Relaxed structures: PdPtNi2O4

Biaxial strain was applied to PdPtNi2O4 in the (100) plane. Positive strain is tensile. Indices refer to the conventional cell of the ordered crystal (C2/m). On the hexagonal axes of the simpler crystal in which Pd and Pt aren't told apart, (100) is of the type {0001}. The atoms and the rest of the lattice relaxed, so that the only stress is the imposed one.

PdPtNi2O4 (C2/m), -2.4% biaxial strain in the (100) plane, relaxed in LDA (VASP):
{"group": "C2/m", "cell": {"a": 12.079, "b": 2.745, "c": 4.783, "beta": 97.58}, "sites": [["Ni", "4i", 0.2498, 0, 0.7508], ["O", "4i", 0.1641, 0.5, 0.554], ["O", "4i", 0.165, 0, 0.0547], ["Pd", "2a", 0, 0, 0], ["Pt", "2d", 0, 0.5, 0.5]]}

PdPtNi2O4 (C2/m), -1.2% biaxial strain in the (100) plane, relaxed in LDA (VASP):
{"group": "C2/m", "cell": {"a": 11.994, "b": 2.778, "c": 4.842, "beta": 97.76}, "sites": [["Ni", "4i", 0.2498, 0, 0.7508], ["O", "4i", 0.1651, 0.5, 0.5546], ["O", "4i", 0.1659, 0, 0.0552], ["Pd", "2a", 0, 0, 0], ["Pt", "2d", 0, 0.5, 0.5]]}

PdPtNi2O4 (C2/m), +1.2% biaxial strain in the (100) plane, relaxed in LDA (VASP):
{"group": "C2/m", "cell": {"a": 11.829, "b": 2.846, "c": 4.959, "beta": 98.06}, "sites": [["Ni", "4i", 0.2499, 0, 0.7508], ["O", "4i", 0.167, 0.5, 0.5553], ["O", "4i", 0.1677, 0, 0.0557], ["Pd", "2a", 0, 0, 0], ["Pt", "2d", 0, 0.5, 0.5]]}

PdPtNi2O4 (C2/m), +2.4% biaxial strain in the (100) plane, relaxed in LDA (VASP):
{"group": "C2/m", "cell": {"a": 11.749, "b": 2.88, "c": 5.018, "beta": 98.21}, "sites": [["Ni", "4i", 0.25, 0, 0.7508], ["O", "4i", 0.1679, 0.5, 0.5557], ["O", "4i", 0.1686, 0, 0.056], ["Pd", "2a", 0, 0, 0], ["Pt", "2d", 0, 0.5, 0.5]]}

PdPtNi2O4 (C2/m), +2.4% biaxial strain in the (100) plane, other dimensions held, relaxed in LDA (VASP):
{"group": "C2/m", "cell": {"a": 11.915, "b": 2.88, "c": 5.018, "beta": 98.08}, "sites": [["Ni", "4i", 0.2499, 0, 0.7508], ["O", "4i", 0.1671, 0.5, 0.5554], ["O", "4i", 0.1681, 0, 0.0561], ["Pd", "2a", 0, 0, 0], ["Pt", "2d", 0, 0.5, 0.5]]}
